Relaxed structures: ZrN

Films of ZrN with (001) faces were cut to different thicknesses. Each has the bulk's composition, and bare surfaces. The in-plane lattice was held at the bulk's, and all atoms relaxed.

The (001) surface of ZrN (Fm-3m), 6.9 Å film, relaxed in PBE (GPAW):
6
Lattice="3.2415 0 0 0 3.2415 0 0 0 17.5965" pbc="T T F"
N 0 0 6.425
Zr 1.621 1.621 6.641
Zr 0 0 8.798
N 1.621 1.621 8.798
Zr 1.621 1.621 10.956
N 0 0 11.172

The (001) surface of ZrN (Fm-3m), 9.2 Å film, relaxed in PBE (GPAW):
8
Lattice="3.2415 0 0 0 3.2415 0 0 0 19.8947" pbc="T T F"
N 0 0 6.477
Zr 1.621 1.621 6.624
Zr 0 0 8.841
N 1.621 1.621 8.751
N 0 0 11.144
Zr 1.621 1.621 11.054
Zr 0 0 13.271
N 1.621 1.621 13.418

The (001) surface of ZrN (Fm-3m), 11.5 Å film, relaxed in PBE (GPAW):
10
Lattice="3.2415 0 0 0 3.2415 0 0 0 22.1929" pbc="T T F"
N 0 0 6.441
Zr 1.621 1.621 6.623
Zr 0 0 8.8
N 1.621 1.621 8.808
N 0 0 11.096
Zr 1.621 1.621 11.096
Zr 0 0 13.393
N 1.621 1.621 13.385
Zr 1.621 1.621 15.57
N 0 0 15.752

The (001) surface of ZrN (Fm-3m), 13.8 Å film, relaxed in PBE (GPAW):
12
Lattice="3.2415 0 0 0 3.2415 0 0 0 24.4912" pbc="T T F"
N 0 0 6.455
Zr 1.621 1.621 6.636
Zr 0 0 8.832
N 1.621 1.621 8.778
N 0 0 11.15
Zr 1.621 1.621 11.065
N 1.621 1.621 13.342
Zr 0 0 13.426
N 0 0 15.713
Zr 1.621 1.621 15.659
Zr 0 0 17.855
N 1.621 1.621 18.036
